Relaxed structures from a DFT study of 3C-SiC (F-43m) with Bi on 3.7% of the C sites (1.8×10²¹ cm⁻³); periodic array of neutral dopants, at the undoped r2SCAN lattice

They can include metastable forms, forms that only their symmetry keeps from distorting, and reference structures, such as a clean host or a free molecule. Many lattices were held, and may come from another functional.

A doped cell (BiSi27C26), relaxed in r2SCAN on the undoped crystal's lattice:
{"group": "F-43m", "cell": {"a": 13.07}, "sites": [["Bi", "4d", 0.25, 0.25, 0.75], ["C", "16e", 0.0834, 0.0834, 0.4166], ["C", "16e", 0.0835, 0.0835, 0.0835], ["C", "24g", 0.0834, 0.25, 0.25], ["C", "48h", 0.0797, 0.0797, 0.7491], ["Si", "4b", 0, 0, 0.5], ["Si", "16e", 0.1476, 0.1476, 0.8524], ["Si", "16e", 0.1666, 0.1666, 0.1666], ["Si", "24f", 0, 0, 0.1671], ["Si", "48h", 0.0009, 0.1666, 0.3334]]}
